Relaxed structures: LaTiTaO6

In LaTiTaO6, every Ti atom was replaced by V, Zr or Hf. Each began in the structure of LaTiTaO6, and the atoms and the lattice relaxed within its symmetry.

LaZrTaO6 (P312), held on the lattice of LaTiTaO6, relaxed in PBE (VASP):
{"group": "P312", "cell": {"a": 5.251, "c": 5.195}, "sites": [["La", "1c", "1/3", "2/3", 0], ["O", "6l", 0.3458, 0.0369, 0.7189], ["Ta", "1f", "2/3", "1/3", 0.5], ["Zr", "1b", 0, 0, 0.5]]}
